Relaxed structures from a DFT study of interstitial Ru in GaN (P63mc)

They can include metastable forms and reference structures, such as a clean host or a free molecule. Learned potentials proposed many of the starting structures, and made any amorphous part.

A periodic cell (Ga36N36Ru, charge +2), relaxed in r2SCAN:
73
Lattice="9.5516 0 0 4.7758 8.2719 0 0 0 10.3689" pbc="T T T"
Ga 3.218 1.853 0.017
Ga 6.369 1.852 0.014
Ga 4.792 4.582 0.015
Ru 0.017 0.003 0.735
N 7.97 4.596 1.938
N 11.163 4.595 1.935
N 9.566 7.361 1.935
N 12.754 7.358 1.942
N 3.211 1.848 1.954
N 6.37 1.848 1.952
N 9.57 1.835 1.953
N 4.79 4.583 1.952
N 6.38 7.36 1.951
Ga 4.79 0.93 2.601
Ga 3.205 3.674 2.602
Ga 6.375 3.675 2.603
Ga 9.566 3.701 2.595
Ga 7.995 6.425 2.596
Ga 11.137 6.425 2.593
Ga 1.669 0.958 2.66
Ga 7.912 0.957 2.656
Ga 4.789 6.364 2.655
N 4.794 0.935 4.541
N 3.21 3.678 4.542
N 6.378 3.678 4.542
N 9.57 3.675 4.527
N 7.971 6.444 4.528
N 11.167 6.443 4.525
N 1.614 0.927 4.578
N 7.975 0.927 4.575
N 4.794 6.436 4.574
Ga 7.967 4.596 5.146
Ga 11.172 4.596 5.148
Ga 9.569 7.372 5.147
Ga 3.211 1.85 5.202
Ga 6.378 1.85 5.2
Ga 9.569 1.845 5.192
Ga 4.794 4.592 5.199
Ga 6.386 7.358 5.191
Ga 12.752 7.358 5.19
N 7.962 4.592 7.088
N 11.168 4.591 7.089
N 9.564 7.367 7.088
N 12.744 7.352 7.15
N 3.197 1.839 7.155
N 6.382 1.839 7.155
N 9.566 1.847 7.153
N 4.789 4.599 7.154
N 6.386 7.352 7.152
Ga 9.564 3.713 7.686
Ga 8.002 6.419 7.687
Ga 11.128 6.42 7.685
Ga 1.606 0.921 7.759
Ga 4.79 0.918 7.766
Ga 7.974 0.92 7.757
Ga 3.195 3.68 7.766
Ga 6.383 3.68 7.766
Ga 4.789 6.436 7.756
N 9.566 3.819 9.64
N 8.091 6.369 9.64
N 11.048 6.373 9.638
N 4.793 0.919 9.724
N 3.197 3.683 9.724
N 6.387 3.683 9.724
N 1.601 0.919 9.76
N 7.986 0.917 9.755
N 4.791 6.449 9.753
Ga 9.571 2.112 10.231
Ga 6.615 7.226 10.235
Ga 12.526 7.227 10.227
Ga 7.96 4.591 10.367
Ga 11.176 4.594 10.364
Ga 9.57 7.373 10.363

A periodic cell (Ga36N36Ru, charge +4, atomic moments summing to 1.8 μB), relaxed in r2SCAN:
73
Lattice="9.5516 0 0 4.7758 8.2719 0 0 0 10.3689" pbc="T T T"
Ga 3.202 1.855 0.035
Ga 6.336 1.855 0.035
Ga 4.769 4.577 0.018
Ga 7.95 4.562 0.005
Ga 11.136 4.561 0.004
Ru 9.541 0.313 0.871
N 7.943 4.597 1.946
N 11.141 4.594 1.945
N 6.299 7.418 1.917
N 9.542 7.372 1.935
N 12.784 7.416 1.913
N 3.189 1.856 1.971
N 6.345 1.858 1.97
N 4.766 4.594 1.952
N 9.549 1.767 2.092
Ga 4.768 0.929 2.618
Ga 3.189 3.686 2.617
Ga 6.344 3.688 2.617
Ga 9.541 3.73 2.611
Ga 7.986 6.428 2.592
Ga 11.093 6.426 2.596
Ga 4.767 6.36 2.667
Ga 1.736 0.949 2.772
Ga 7.796 0.948 2.772
N 3.189 3.678 4.549
N 6.347 3.68 4.55
N 7.943 6.452 4.514
N 11.143 6.45 4.516
N 4.769 0.932 4.552
N 9.542 3.669 4.55
N 4.768 6.432 4.575
N 1.589 0.924 4.659
N 7.946 0.923 4.659
Ga 7.927 4.606 5.14
Ga 11.16 4.603 5.14
Ga 3.212 1.867 5.223
Ga 6.324 1.869 5.223
Ga 9.543 1.859 5.235
Ga 4.768 4.591 5.216
Ga 6.361 7.326 5.205
Ga 12.727 7.325 5.205
Ga 9.543 7.372 5.162
N 7.91 4.609 7.077
N 11.165 4.605 7.076
N 9.54 7.362 7.107
N 3.186 1.844 7.17
N 6.338 1.846 7.171
N 4.762 4.597 7.17
N 6.359 7.322 7.156
N 12.722 7.322 7.157
N 9.538 1.854 7.293
Ga 9.536 3.836 7.638
Ga 1.652 0.864 7.687
Ga 7.873 0.866 7.687
Ga 7.977 6.418 7.717
Ga 11.102 6.416 7.715
Ga 4.763 0.91 7.793
Ga 3.172 3.685 7.783
Ga 6.352 3.686 7.783
Ga 4.765 6.422 7.774
Ga 9.544 1.998 9.5
N 9.541 3.806 9.622
N 4.769 0.913 9.745
N 3.171 3.675 9.736
N 6.366 3.675 9.737
N 8.043 6.364 9.671
N 11.049 6.365 9.67
N 1.578 0.878 9.786
N 7.96 0.872 9.787
N 4.769 6.493 9.783
Ga 6.538 7.204 10.257
Ga 12.554 7.199 10.256
Ga 9.546 7.359 10.363

A periodic cell (Ga36N36Ru), relaxed in r2SCAN:
73
Lattice="9.5516 0 0 4.7758 8.2719 0 0 0 10.3689" pbc="T T T"
Ga 3.168 1.814 0.016
Ga 6.398 1.813 0.018
Ga 4.783 4.563 0.016
Ga 7.969 4.609 0.009
Ga 11.147 4.606 0.002
Ga 9.557 7.348 0.011
N 9.463 2.306 1.555
Ru 9.55 0.482 1.65
N 6.378 7.209 1.933
N 12.738 7.206 1.939
N 3.234 1.821 1.978
N 6.323 1.821 1.98
N 4.777 4.526 1.963
N 7.933 4.629 1.963
N 11.165 4.606 1.96
N 9.556 7.343 1.969
Ga 4.778 0.9 2.62
Ga 3.179 3.656 2.598
Ga 6.379 3.66 2.598
Ga 9.542 3.795 2.623
Ga 7.974 6.419 2.61
Ga 11.131 6.407 2.605
Ga 4.789 6.313 2.663
Ga 1.855 0.866 2.853
Ga 7.693 0.855 2.853
N 3.193 3.659 4.549
N 4.783 0.905 4.57
N 6.37 3.659 4.551
N 9.555 3.663 4.563
N 4.785 6.402 4.588
N 7.975 6.421 4.558
N 11.143 6.418 4.553
N 1.662 0.898 4.731
N 7.903 0.899 4.728
Ga 9.558 1.819 5.186
Ga 4.782 4.562 5.211
Ga 7.951 4.585 5.187
Ga 11.162 4.582 5.186
Ga 6.384 7.299 5.23
Ga 9.56 7.341 5.211
Ga 12.734 7.298 5.226
Ga 3.244 1.856 5.267
Ga 6.322 1.857 5.268
N 9.55 1.839 7.141
N 4.777 4.556 7.147
N 7.932 4.598 7.119
N 11.171 4.596 7.118
N 12.739 7.312 7.15
N 3.212 1.84 7.181
N 6.339 1.841 7.183
N 6.366 7.315 7.153
N 9.553 7.345 7.156
Ga 1.613 0.895 7.721
Ga 7.938 0.893 7.719
Ga 9.55 3.717 7.69
Ga 4.776 0.903 7.836
Ga 3.183 3.668 7.816
Ga 6.37 3.668 7.818
Ga 4.777 6.39 7.771
Ga 7.963 6.421 7.8
Ga 11.142 6.42 7.798
N 1.625 0.918 9.649
N 7.936 0.912 9.645
N 9.557 3.813 9.595
N 4.784 6.357 9.69
N 7.963 6.445 9.735
N 11.152 6.444 9.736
N 4.783 0.916 9.774
N 3.18 3.659 9.761
N 6.386 3.657 9.763
Ga 9.553 1.954 10.041
Ga 6.336 7.341 10.333
Ga 12.781 7.335 10.326

A periodic cell (Ga36N36Ru, atomic moments summing to 1.8 μB), relaxed in r2SCAN:
73
Lattice="9.5516 0 0 4.7758 8.2719 0 0 0 10.3689" pbc="T T T"
Ga 3.177 1.832 0
Ga 7.97 4.598 0.001
Ru 0.238 0.091 1.552
N 9.289 2.072 1.828
N 6.421 6.903 1.772
N 6.316 1.843 1.943
N 4.752 4.526 1.94
N 7.969 4.585 1.945
N 11.143 4.593 1.946
N 12.643 7.302 1.925
N 9.542 7.355 1.942
N 3.245 1.877 1.959
Ga 4.785 0.91 2.594
Ga 3.179 3.691 2.596
Ga 6.376 3.676 2.567
Ga 9.542 3.735 2.603
Ga 7.996 6.39 2.59
Ga 11.103 6.414 2.591
Ga 7.85 0.983 2.674
Ga 4.769 6.277 2.682
Ga 1.784 1.09 2.833
N 4.791 0.928 4.544
N 3.196 3.689 4.546
N 6.376 3.68 4.525
N 7.972 6.446 4.541
N 11.144 6.436 4.535
N 7.956 0.935 4.587
N 9.567 3.691 4.551
N 4.785 6.418 4.591
N 1.654 0.969 4.702
Ga 6.363 1.859 5.202
Ga 9.551 1.863 5.202
Ga 4.793 4.576 5.202
Ga 7.96 4.601 5.163
Ga 11.16 4.604 5.187
Ga 6.382 7.353 5.188
Ga 9.563 7.365 5.179
Ga 12.732 7.353 5.17
Ga 3.259 1.884 5.258
N 6.355 1.848 7.135
N 9.548 1.843 7.138
N 4.779 4.57 7.131
N 7.953 4.587 7.101
N 11.158 4.595 7.125
N 6.371 7.344 7.128
N 12.726 7.349 7.106
N 9.561 7.364 7.117
N 3.211 1.851 7.172
Ga 1.603 0.922 7.74
Ga 7.945 0.914 7.733
Ga 9.552 3.696 7.74
Ga 4.762 6.416 7.718
Ga 7.981 6.421 7.724
Ga 4.784 0.917 7.802
Ga 3.187 3.681 7.804
Ga 6.374 3.677 7.788
Ga 11.139 6.431 7.757
N 4.75 6.391 9.641
N 8.019 6.402 9.649
N 1.621 0.927 9.678
N 4.776 0.918 9.743
N 7.922 0.92 9.661
N 3.182 3.673 9.744
N 6.375 3.679 9.734
N 9.558 3.727 9.667
N 11.127 6.423 9.699
Ga 9.521 1.904 10.237
Ga 6.413 7.267 10.206
Ga 12.711 7.336 10.291
Ga 6.37 1.837 10.366
Ga 4.776 4.596 10.364
Ga 11.145 4.597 10.361
Ga 9.553 7.351 10.357

A periodic cell (Ga36N36Ru, charge -2), relaxed in r2SCAN:
73
Lattice="9.5516 0 0 4.7758 8.2719 0 0 0 10.3689" pbc="T T T"
Ga 3.172 1.833 0
Ga 6.387 1.838 0.004
Ga 4.785 4.621 0.011
Ga 7.979 4.61 0.023
Ru 0.333 0.102 1.713
N 6.366 6.712 1.731
N 6.358 1.837 1.946
N 3.371 1.95 1.944
N 9.253 2.086 1.851
N 12.546 7.233 1.904
N 9.503 7.365 1.945
N 4.745 4.525 1.95
N 8.004 4.588 1.965
N 11.128 4.573 1.95
Ga 6.394 3.692 2.549
Ga 4.834 0.915 2.585
Ga 7.883 0.9 2.634
Ga 3.182 3.721 2.595
Ga 9.547 3.697 2.618
Ga 7.94 6.412 2.576
Ga 11.05 6.394 2.576
Ga 4.692 6.301 2.651
Ga 1.909 1.126 2.767
N 4.799 0.927 4.543
N 6.377 3.683 4.524
N 7.966 6.445 4.544
N 11.12 6.428 4.535
N 7.942 0.928 4.585
N 3.191 3.699 4.553
N 9.56 3.7 4.573
N 4.763 6.406 4.595
N 1.686 0.995 4.685
Ga 6.365 7.371 5.133
Ga 9.558 1.85 5.152
Ga 6.373 1.86 5.196
Ga 4.793 4.581 5.199
Ga 7.957 4.607 5.176
Ga 11.15 4.604 5.199
Ga 9.549 7.364 5.183
Ga 12.719 7.35 5.153
Ga 3.271 1.893 5.258
N 9.541 1.844 7.098
N 6.352 1.856 7.13
N 4.781 4.568 7.127
N 7.951 4.593 7.119
N 11.152 4.595 7.136
N 6.363 7.348 7.084
N 12.711 7.348 7.091
N 9.553 7.367 7.122
N 3.23 1.867 7.164
Ga 1.605 0.929 7.703
Ga 7.947 0.917 7.724
Ga 4.759 6.423 7.705
Ga 7.958 6.436 7.746
Ga 4.787 0.921 7.81
Ga 3.189 3.688 7.816
Ga 6.371 3.681 7.803
Ga 9.548 3.676 7.763
Ga 11.136 6.435 7.778
N 7.908 0.927 9.629
N 1.647 0.95 9.602
N 4.741 6.381 9.601
N 4.784 0.924 9.742
N 3.188 3.684 9.746
N 6.377 3.684 9.744
N 9.555 3.687 9.684
N 7.99 6.426 9.661
N 11.139 6.434 9.707
Ga 9.537 1.815 10.327
Ga 6.351 7.321 10.279
Ga 12.772 7.372 10.344
Ga 11.136 4.596 10.363
Ga 9.548 7.351 10.357

A periodic cell (Ga36N36Ru, charge -1, atomic moments summing to 0.9 μB), relaxed in r2SCAN:
73
Lattice="9.5516 0 0 4.7758 8.2719 0 0 0 10.3689" pbc="T T T"
Ga 6.367 1.861 0.002
Ga 4.787 4.648 0.016
Ga 7.978 4.606 0.015
N 6.41 6.587 1.602
Ru 5.184 8.137 1.619
N 6.354 1.847 1.948
N 3.266 1.92 1.948
N 9.46 1.961 1.941
N 9.498 7.37 1.938
N 12.569 7.354 1.923
N 4.724 4.497 1.96
N 8.013 4.524 1.957
N 11.132 4.604 1.951
Ga 4.787 0.929 2.578
Ga 7.911 0.949 2.641
Ga 3.157 3.698 2.605
Ga 6.38 3.688 2.563
Ga 9.565 3.696 2.615
Ga 7.956 6.377 2.565
Ga 11.066 6.431 2.578
Ga 4.687 6.225 2.733
Ga 1.765 1.159 2.802
N 4.783 0.944 4.534
N 6.368 3.687 4.527
N 11.123 6.445 4.53
N 7.948 6.456 4.526
N 7.954 0.94 4.575
N 3.179 3.704 4.557
N 9.558 3.707 4.563
N 4.754 6.403 4.642
N 1.637 1.008 4.703
Ga 6.358 7.383 5.147
Ga 3.247 1.897 5.249
Ga 6.365 1.862 5.192
Ga 9.536 1.881 5.202
Ga 4.784 4.566 5.218
Ga 7.951 4.611 5.162
Ga 11.144 4.619 5.201
Ga 9.543 7.379 5.157
Ga 12.707 7.368 5.173
N 6.353 1.861 7.131
N 9.536 1.855 7.131
N 4.777 4.575 7.139
N 7.954 4.588 7.104
N 11.148 4.605 7.142
N 6.367 7.357 7.101
N 9.559 7.38 7.097
N 12.709 7.371 7.106
N 3.218 1.871 7.162
Ga 1.6 0.943 7.709
Ga 7.944 0.934 7.75
Ga 4.751 6.433 7.701
Ga 7.981 6.43 7.699
Ga 4.782 0.929 7.797
Ga 3.186 3.695 7.818
Ga 6.37 3.689 7.801
Ga 9.547 3.688 7.781
Ga 11.133 6.447 7.771
N 1.644 0.951 9.622
N 4.738 6.417 9.608
N 8.052 6.398 9.611
N 4.781 0.932 9.739
N 7.912 0.959 9.665
N 3.193 3.695 9.75
N 6.37 3.702 9.743
N 9.563 3.672 9.712
N 11.143 6.439 9.708
Ga 6.435 7.289 10.146
Ga 9.555 1.803 10.337
Ga 12.739 7.392 10.323
Ga 3.177 1.848 10.366
Ga 11.142 4.602 10.363
Ga 9.558 7.359 10.351

A periodic cell (Ga36N36Ru, charge +1, atomic moments summing to 0.9 μB), relaxed in r2SCAN:
73
Lattice="9.5516 0 0 4.7758 8.2719 0 0 0 10.3689" pbc="T T T"
Ga 3.178 1.852 0.013
Ga 4.769 4.609 0.01
Ga 7.967 4.588 0
Ru 4.823 8.267 0.809
N 6.362 1.854 1.941
N 8.002 4.57 1.942
N 11.177 4.593 1.938
N 9.608 7.348 1.938
N 3.209 1.841 1.953
N 9.561 1.862 1.979
N 4.794 4.585 1.95
N 6.522 7.266 2.015
N 12.751 7.359 1.974
Ga 1.67 0.909 2.635
Ga 4.79 0.916 2.587
Ga 7.916 0.963 2.645
Ga 3.213 3.669 2.597
Ga 6.387 3.683 2.587
Ga 9.591 3.683 2.598
Ga 4.837 6.383 2.638
Ga 8.073 6.381 2.641
Ga 11.178 6.422 2.59
N 4.786 0.925 4.529
N 3.214 3.674 4.542
N 6.383 3.688 4.529
N 9.581 3.675 4.537
N 11.18 6.438 4.53
N 1.615 0.914 4.565
N 7.967 0.934 4.575
N 4.81 6.439 4.567
N 8.009 6.424 4.573
Ga 3.203 1.841 5.194
Ga 9.577 1.841 5.179
Ga 6.36 1.858 5.173
Ga 4.797 4.598 5.193
Ga 7.978 4.582 5.165
Ga 11.176 4.597 5.154
Ga 6.408 7.349 5.188
Ga 9.591 7.368 5.164
Ga 12.765 7.358 5.176
N 3.175 1.839 7.149
N 9.556 1.842 7.137
N 6.334 1.866 7.109
N 4.777 4.609 7.146
N 7.959 4.585 7.104
N 11.16 4.594 7.097
N 6.388 7.349 7.148
N 9.569 7.371 7.104
N 12.742 7.36 7.133
Ga 7.926 0.948 7.699
Ga 9.563 3.701 7.701
Ga 7.999 6.42 7.699
Ga 11.137 6.425 7.7
Ga 1.588 0.913 7.782
Ga 4.77 0.926 7.768
Ga 3.189 3.68 7.767
Ga 6.368 3.69 7.769
Ga 4.786 6.447 7.769
N 7.85 1 9.633
N 8.095 6.368 9.646
N 4.751 0.923 9.722
N 3.19 3.683 9.721
N 6.365 3.717 9.723
N 9.568 3.785 9.652
N 11.079 6.389 9.652
N 4.79 6.451 9.749
N 1.589 0.912 9.767
Ga 9.466 2.047 10.213
Ga 12.541 7.344 10.197
Ga 6.619 7.207 10.301
Ga 6.309 1.885 10.363
Ga 11.17 4.597 10.365
Ga 9.577 7.372 10.365

A periodic cell (Ga36N36Ru, charge +3, atomic moments summing to 0.9 μB), relaxed in r2SCAN:
73
Lattice="9.5516 0 0 4.7758 8.2719 0 0 0 10.3689" pbc="T T T"
Ga 3.24 1.866 0.016
Ga 6.37 1.853 0.019
Ga 4.794 4.583 0.018
Ru 0.041 0.02 0.78
N 9.548 1.797 1.921
N 7.963 4.592 1.936
N 11.161 4.59 1.932
N 6.335 7.363 1.919
N 9.561 7.361 1.931
N 12.767 7.367 1.942
N 3.211 1.848 1.951
N 6.362 1.849 1.952
N 4.787 4.577 1.952
Ga 4.788 0.928 2.609
Ga 3.202 3.674 2.609
Ga 6.369 3.672 2.611
Ga 9.563 3.705 2.59
Ga 7.995 6.421 2.589
Ga 11.123 6.416 2.6
Ga 1.692 0.971 2.674
Ga 7.877 0.959 2.688
Ga 4.772 6.335 2.686
N 4.793 0.934 4.544
N 3.209 3.677 4.544
N 6.373 3.675 4.546
N 9.568 3.668 4.516
N 7.963 6.446 4.516
N 11.166 6.442 4.523
N 1.607 0.924 4.575
N 7.97 0.925 4.59
N 4.79 6.433 4.589
Ga 7.963 4.593 5.139
Ga 11.171 4.594 5.146
Ga 9.567 7.371 5.145
Ga 9.563 1.847 5.196
Ga 3.215 1.852 5.202
Ga 6.372 1.851 5.212
Ga 4.792 4.586 5.211
Ga 6.384 7.352 5.196
Ga 12.746 7.355 5.198
N 7.962 4.591 7.079
N 11.17 4.593 7.085
N 9.567 7.367 7.085
N 3.201 1.841 7.155
N 6.388 1.838 7.168
N 9.568 1.848 7.16
N 4.791 4.603 7.167
N 6.388 7.353 7.159
N 12.744 7.351 7.159
Ga 1.613 0.925 7.738
Ga 9.566 3.724 7.673
Ga 8.011 6.414 7.672
Ga 11.128 6.419 7.685
Ga 4.792 0.916 7.764
Ga 7.977 0.916 7.752
Ga 3.195 3.683 7.764
Ga 6.387 3.681 7.766
Ga 4.787 6.441 7.751
N 9.566 3.828 9.633
N 8.099 6.363 9.632
N 11.051 6.374 9.638
N 4.802 0.918 9.723
N 3.201 3.69 9.723
N 6.391 3.684 9.726
N 1.614 0.926 9.764
N 8.02 0.893 9.783
N 4.788 6.491 9.783
Ga 9.595 2.108 10.158
Ga 6.626 7.249 10.158
Ga 12.515 7.221 10.261
Ga 7.959 4.591 10.368
Ga 11.178 4.596 10.361
Ga 9.572 7.373 10.36

A periodic cell (Ga36N36Ru, charge +1, atomic moments summing to 0.9 μB), relaxed in r2SCAN:
73
Lattice="9.5516 0 0 4.7758 8.2719 0 0 0 10.3689" pbc="T T T"
Ga 3.179 1.825 0.005
Ga 6.389 1.822 0.007
Ga 4.783 4.574 0.014
Ga 7.963 4.603 0.004
Ga 9.557 7.35 0.007
N 9.458 2.265 1.633
Ru 9.55 0.476 1.657
N 6.343 7.234 1.937
N 12.774 7.225 1.936
N 3.228 1.822 1.969
N 6.326 1.823 1.969
N 4.776 4.509 1.959
N 7.925 4.637 1.957
N 11.168 4.611 1.954
N 9.556 7.345 1.966
Ga 4.777 0.904 2.617
Ga 3.177 3.653 2.606
Ga 6.379 3.658 2.605
Ga 9.538 3.837 2.623
Ga 7.972 6.423 2.613
Ga 11.134 6.411 2.608
Ga 4.788 6.267 2.681
Ga 7.659 0.845 2.855
Ga 1.885 0.852 2.852
N 9.556 3.664 4.549
N 11.148 6.422 4.549
N 4.783 0.909 4.564
N 3.193 3.66 4.553
N 6.371 3.661 4.553
N 4.786 6.402 4.593
N 7.971 6.425 4.554
N 1.653 0.898 4.713
N 7.911 0.9 4.711
Ga 9.558 1.827 5.191
Ga 4.782 4.561 5.222
Ga 7.952 4.585 5.19
Ga 11.162 4.583 5.188
Ga 6.383 7.299 5.239
Ga 9.56 7.346 5.205
Ga 12.738 7.298 5.234
Ga 3.242 1.857 5.267
Ga 6.323 1.86 5.268
N 9.552 1.835 7.145
N 7.94 4.593 7.123
N 11.165 4.59 7.122
N 9.554 7.348 7.149
N 3.212 1.841 7.18
N 6.341 1.842 7.181
N 4.778 4.566 7.158
N 6.369 7.317 7.16
N 12.738 7.314 7.157
Ga 1.618 0.897 7.719
Ga 7.935 0.895 7.716
Ga 9.551 3.711 7.701
Ga 4.777 0.904 7.829
Ga 3.185 3.67 7.813
Ga 6.37 3.671 7.814
Ga 4.779 6.399 7.779
Ga 7.971 6.418 7.785
Ga 11.136 6.416 7.782
N 9.556 3.78 9.627
N 1.631 0.914 9.656
N 7.932 0.908 9.651
N 4.785 6.396 9.717
N 7.978 6.433 9.728
N 11.137 6.43 9.728
N 4.783 0.915 9.77
N 3.183 3.668 9.759
N 6.382 3.665 9.76
Ga 9.554 1.93 10.027
Ga 6.382 7.333 10.303
Ga 12.735 7.328 10.296
Ga 11.15 4.6 10.367

A periodic cell (Ga70N70Ru, charge +2), relaxed in r2SCAN:
141
Lattice="9.5516 5.5146 -5.1844 3.1839 11.0292 5.1844 11.1435 -2.7573 5.1844" pbc="T T T"
Ru 9.55 5.51 -4.482
N 7.962 4.595 -3.244
N 11.138 4.601 -3.24
N 9.555 7.34 -3.24
Ga 6.34 3.658 -2.6
Ga 9.551 3.601 -2.541
Ga 7.897 6.469 -2.541
Ga 11.212 6.472 -2.533
N 6.369 3.673 -0.661
N 12.735 3.681 -0.663
N 9.559 9.181 -0.664
N 1.583 0.912 -0.612
N 9.552 3.672 -0.627
N 15.92 3.668 -0.642
N 7.961 6.43 -0.626
N 11.154 6.435 -0.617
N 14.332 6.433 -0.641
N 12.741 9.189 -0.641
N 11.139 11.947 -0.642
Ga 3.203 1.847 0.024
Ga 6.369 1.838 -0.004
Ga 9.536 1.828 -0.008
Ga 12.72 1.843 -0.02
Ga 4.78 4.592 -0.004
Ga 7.954 4.588 -0.002
Ga 11.149 4.593 0.002
Ga 14.324 4.603 -0.003
Ga 17.489 4.603 0.021
Ga 6.354 7.339 -0.007
Ga 9.556 7.353 0.002
Ga 12.751 7.358 0.017
Ga 15.916 7.355 0.004
Ga 7.959 10.09 -0.021
Ga 11.151 10.099 -0.005
Ga 14.33 10.103 0.004
Ga 12.734 12.841 0.02
N 4.782 -0.916 1.942
N 6.373 1.838 1.945
N 9.535 1.846 1.935
N 15.913 1.834 1.941
N 12.75 1.855 1.928
N 1.601 4.597 1.942
N 4.78 4.598 1.946
N 7.953 4.59 1.938
N 11.142 4.595 1.947
N 14.326 4.602 1.944
N 6.368 7.331 1.935
N 9.552 7.349 1.946
N 19.101 7.343 1.941
N 7.984 10.111 1.927
N 11.151 10.102 1.943
N 17.509 10.106 1.945
N 9.546 12.861 1.94
N 15.912 12.867 1.94
N 3.209 1.85 1.962
N 17.487 4.601 1.961
N 12.74 7.353 1.962
N 15.92 7.355 1.954
N 14.333 10.106 1.955
N 12.729 12.84 1.96
Ga 11.144 0.97 2.515
Ga 6.414 9.163 2.516
Ga 4.797 0.921 2.598
Ga 7.958 0.92 2.589
Ga 14.319 0.915 2.587
Ga 3.199 3.691 2.599
Ga 6.369 3.675 2.59
Ga 9.545 3.684 2.576
Ga 12.738 3.691 2.582
Ga 15.894 3.673 2.593
Ga 4.778 6.43 2.591
Ga 7.965 6.421 2.576
Ga 11.146 6.434 2.587
Ga 14.331 6.437 2.596
Ga 17.5 6.443 2.596
Ga 20.701 6.461 2.582
Ga 9.567 9.184 2.581
Ga 12.742 9.189 2.596
Ga 15.92 9.189 2.595
Ga 19.095 9.187 2.581
Ga 7.954 11.939 2.588
Ga 11.129 11.925 2.592
Ga 14.332 11.932 2.595
Ga 17.506 11.94 2.58
Ga 15.946 14.694 2.582
N 7.963 0.913 4.543
N 14.324 0.913 4.54
N 11.149 1.103 4.474
N 6.368 3.673 4.541
N 9.543 3.699 4.525
N 12.755 3.711 4.532
N 15.91 3.667 4.541
N 4.776 6.434 4.545
N 7.977 6.41 4.525
N 11.15 6.434 4.542
N 17.507 6.418 4.546
N 6.53 9.1 4.473
N 9.593 9.186 4.532
N 19.076 9.161 4.532
N 7.954 11.943 4.542
N 11.134 11.939 4.54
N 14.316 11.945 4.546
N 17.474 11.935 4.531
N 20.533 11.851 4.468
N 9.559 -1.848 4.572
N 14.335 6.442 4.553
N 3.182 9.197 4.571
N 12.749 9.187 4.552
N 15.915 9.186 4.552
Ga 11.144 -0.627 5.049
Ga 5.03 9.962 5.05
Ga 22.031 12.718 5.045
Ga 9.509 1.897 5.18
Ga 12.785 1.906 5.181
Ga 7.957 4.591 5.178
Ga 11.144 4.594 5.156
Ga 14.337 4.613 5.188
Ga 6.4 7.282 5.179
Ga 9.553 7.348 5.157
Ga 12.737 7.35 5.178
Ga 15.923 7.352 5.182
Ga 20.658 10.036 5.179
Ga 8.044 10.113 5.181
Ga 11.166 10.105 5.188
Ga 14.33 10.108 5.18
Ga 17.5 10.101 5.179
Ga 19.023 12.868 5.179
N 11.138 4.571 7.109
N 14.328 4.6 7.15
N 9.53 7.357 7.109
N 17.505 10.104 7.143
N 12.723 7.343 7.154
N 15.932 7.344 7.156
N 11.149 10.104 7.15
N 14.328 10.122 7.157
Ga 11.097 6.404 7.695
Ga 12.732 3.68 7.773
Ga 14.327 6.434 7.762
Ga 9.554 9.182 7.774
Ga 12.736 9.187 7.762
Ga 15.918 9.187 7.762
